Relaxed structures: Sc6BiO12

Films of Sc6BiO12 were cut with (11-20) or (10-11) faces. Each has the bulk's composition, and bare surfaces. Indices refer to the conventional cell of the ordered crystal (R-3). The in-plane lattice was held at the bulk's, and all atoms relaxed.

Sc6BiO12 (R-3), relaxed in r2SCAN+D3(BJ)-ATM:
{"group": "R-3", "cell": {"a": 9.387, "c": 8.734}, "sites": [["Bi", "3a", 0, 0, 0], ["O", "18f", 0.0256, 0.813, 0.3925], ["O", "18f", 0.0259, 0.8232, 0.8801], ["Sc", "18f", 0.0333, 0.7851, 0.642]]}

The (11-20) surface of Sc6BiO12 (R-3), 9.4 Å film, relaxed in r2SCAN:
38
Lattice="6.1696 0.0016 0 -2.0273 7.7151 0 0 0 22.0293" pbc="T T F"
Sc 3.754 0.92 6.869
O 4.662 2.657 6.854
O 0.85 6.753 6.925
O 4.296 5.497 7.485
O 2.019 1.438 7.576
Sc -1.02 7.363 7.681
O 5.148 0.071 7.955
O 0.972 4.072 8.016
Sc 2.259 5.651 7.983
Bi 5.149 3.84 8.446
O 3.188 3.775 9.295
Sc 1.852 2.129 9.52
O 1.065 0.038 9.607
O -0.269 2.363 9.795
O 2.018 6.25 9.856
Sc 5.243 0.345 10.231
O -0.717 4.942 10.275
O 3.329 0.956 10.544
Sc 0.232 6.749 10.896
Sc 2.897 4.825 11.133
O 1.827 2.903 11.485
Sc -0.087 3.514 11.798
O 3.846 6.632 11.755
O 5.425 1.496 12.234
O 1.11 5.324 12.173
O 4.091 3.821 12.423
Sc 3.304 1.73 12.509
O 1.968 0.084 12.734
Bi 0.007 0.019 13.583
Sc 0.869 5.924 14.047
O 2.156 7.503 14.013
O 0.008 3.788 14.074
Sc 4.149 4.211 14.348
O 3.137 2.421 14.453
O -1.167 6.077 14.544
O 2.279 4.821 15.104
O 0.494 1.202 15.176
Sc 1.402 2.939 15.161

The (11-20) surface of Sc6BiO12 (R-3), 9.4 Å film, relaxed in PBEsol:
38
Lattice="6.1443 0 0 -2.0209 7.6814 0 0 0 22.0293" pbc="T T F"
O 4.642 2.632 6.843
Sc 3.73 0.901 6.882
O 0.837 6.715 6.945
O 4.265 5.479 7.475
O 2.007 1.433 7.587
Sc -1.021 7.335 7.698
O 5.121 0.07 7.976
O 0.984 4.042 8.018
Sc 2.249 5.631 7.999
Bi 5.128 3.821 8.441
O 3.16 3.767 9.294
Sc 1.843 2.115 9.528
O 1.058 0.04 9.613
O -0.264 2.352 9.811
O 2.007 6.227 9.868
Sc 5.22 0.338 10.244
O -0.722 4.923 10.281
O 3.309 0.951 10.545
Sc 0.228 6.722 10.901
Sc 2.885 4.8 11.128
O 1.825 2.889 11.484
O 3.835 6.599 11.748
Sc -0.087 3.502 11.785
O 5.398 1.489 12.219
O 1.106 5.295 12.162
O 4.075 3.801 12.416
Sc 3.291 1.726 12.501
O 1.973 0.074 12.735
Bi 0.006 0.02 13.588
Sc 0.863 5.891 14.031
O 2.129 7.48 14.011
O 0.013 3.771 14.053
Sc 4.134 4.187 14.331
O 3.126 2.408 14.442
O -1.152 6.043 14.555
Sc 1.404 2.939 15.148
O 2.276 4.807 15.084
O 0.492 1.209 15.186

The (11-20) surface of Sc6BiO12 (R-3), 9.4 Å film, relaxed in r2SCAN+D3(BJ)-ATM:
38
Lattice="6.156 0.0001 0 -2.0247 7.6961 0 0 0 22.0293" pbc="T T F"
O 4.661 2.647 6.85
Sc 3.745 0.913 6.87
O 0.847 6.728 6.926
O 4.285 5.478 7.482
O 2.014 1.436 7.575
Sc -1.018 7.343 7.684
O 5.136 0.07 7.963
O 0.975 4.046 8.037
Sc 2.252 5.629 7.987
Bi 5.138 3.825 8.448
O 3.184 3.763 9.294
Sc 1.842 2.128 9.517
O 1.063 0.039 9.607
O -0.275 2.356 9.801
O 2.01 6.233 9.858
Sc 5.231 0.341 10.234
O -0.724 4.933 10.275
O 3.319 0.952 10.546
Sc 0.225 6.733 10.899
Sc 2.894 4.811 11.13
O 1.825 2.896 11.483
Sc -0.088 3.507 11.795
O 3.843 6.612 11.754
O 5.419 1.492 12.228
O 1.109 5.311 12.172
O 4.081 3.809 12.423
Sc 3.301 1.72 12.512
O 1.96 0.085 12.735
Bi 0.006 0.023 13.582
Sc 0.867 5.915 14.042
O 2.144 7.499 13.992
O 0.008 3.779 14.066
Sc 4.137 4.202 14.345
O 3.13 2.412 14.454
O -1.166 6.066 14.547
O 2.272 4.817 15.103
O 0.483 1.201 15.179
Sc 1.398 2.935 15.159

The (10-11) surface of Sc6BiO12 (R-3), 11.9 Å film, relaxed in r2SCAN:
38
Lattice="6.1696 0.001 0 -1.0136 6.0857 0 0 0 23.9371" pbc="T T F"
O 0.92 4.547 6.503
O 3.387 5.873 6.543
Sc 5.254 5.124 6.862
O 0.276 1.193 7.095
Sc 4.457 1.604 7.496
O 4.095 3.568 7.659
Sc 2.258 4.735 7.965
O 2.979 0.707 8.514
O -0.354 5.296 8.823
Bi 1.056 1.243 9.03
O 1.438 3.235 9.252
O 5.209 1.728 9.485
Sc 4.882 3.817 9.917
O 3.198 4.96 10.025
Sc 3.893 0.712 10.928
O 1.768 1.044 10.938
Sc 1.979 3.667 11.306
O 3.834 2.8 11.517
O -0.084 4.223 11.495
O 5.38 0.795 12.42
O 2.115 5.456 12.442
Sc 0.051 6.013 12.631
O 1.276 2.55 12.999
Sc 5.321 2.883 13.009
O 5.003 4.721 13.912
Sc 3.318 5.864 14.02
O 4.005 1.867 14.452
O 1.606 0.359 14.685
Bi 1.989 2.351 14.907
O 2.385 4.384 15.114
O 0.065 2.887 15.423
Sc -0.227 4.945 15.972
O 5.119 0.027 16.278
Sc 4.757 1.991 16.441
O 2.769 2.401 16.842
Sc 2.946 4.557 17.076
O 4.813 3.808 17.394
O 1.111 5.133 17.434

The (10-11) surface of Sc6BiO12 (R-3), 11.9 Å film, relaxed in PBEsol:
38
Lattice="6.1443 0 0 -1.0105 6.0606 0 0 0 23.9371" pbc="T T F"
O 0.911 4.529 6.517
O 3.369 5.848 6.559
Sc 5.228 5.098 6.88
O 0.272 1.182 7.1
Sc 4.442 1.595 7.511
O 4.072 3.553 7.675
Sc 2.246 4.719 7.966
O 2.984 0.693 8.54
O -0.347 5.259 8.832
Bi 1.052 1.238 9.041
O 1.436 3.235 9.267
O 5.177 1.722 9.493
Sc 4.856 3.795 9.923
O 3.187 4.937 10.036
Sc 3.874 0.706 10.934
O 1.767 1.044 10.957
Sc 1.972 3.656 11.305
O 3.82 2.788 11.52
O -0.085 4.208 11.497
O 5.355 0.79 12.417
O 2.106 5.431 12.44
Sc 0.049 5.984 12.632
O 1.264 2.534 12.98
Sc 5.302 2.872 13.003
O 4.979 4.703 13.901
Sc 3.309 5.844 14.014
O 3.999 1.857 14.444
O 1.596 0.343 14.67
Bi 1.979 2.341 14.896
O 2.368 4.38 15.105
O 0.047 2.886 15.397
Sc -0.225 4.921 15.971
O 5.104 0.026 16.262
Sc 4.734 1.983 16.427
O 2.759 2.396 16.837
Sc 2.937 4.541 17.057
O 4.796 3.791 17.378
O 1.11 5.111 17.42

The (10-11) surface of Sc6BiO12 (R-3), 11.9 Å film, relaxed in r2SCAN+D3(BJ)-ATM:
38
Lattice="6.156 0 0 -1.0123 6.0722 0 0 0 23.9371" pbc="T T F"
O 0.916 4.528 6.505
O 3.373 5.857 6.549
Sc 5.24 5.111 6.868
O 0.278 1.192 7.101
Sc 4.447 1.599 7.5
O 4.083 3.56 7.673
Sc 2.247 4.723 7.975
O 2.974 0.707 8.525
O -0.347 5.281 8.827
Bi 1.052 1.239 9.037
O 1.425 3.23 9.258
O 5.196 1.719 9.49
Sc 4.872 3.805 9.918
O 3.19 4.946 10.027
Sc 3.884 0.708 10.93
O 1.764 1.045 10.943
Sc 1.974 3.656 11.308
O 3.826 2.793 11.518
O -0.085 4.216 11.496
O 5.368 0.793 12.419
O 2.11 5.441 12.441
Sc 0.051 6.001 12.629
O 1.273 2.54 12.994
Sc 5.31 2.877 13.007
O 4.991 4.711 13.91
Sc 3.308 5.853 14.019
O 3.997 1.866 14.447
O 1.612 0.355 14.679
Bi 1.985 2.347 14.9
O 2.371 4.376 15.11
O 0.063 2.879 15.412
Sc -0.222 4.934 15.962
O 5.11 0.026 16.264
Sc 4.746 1.986 16.437
O 2.759 2.394 16.836
Sc 2.941 4.547 17.069
O 4.808 3.801 17.388
O 1.109 5.13 17.432
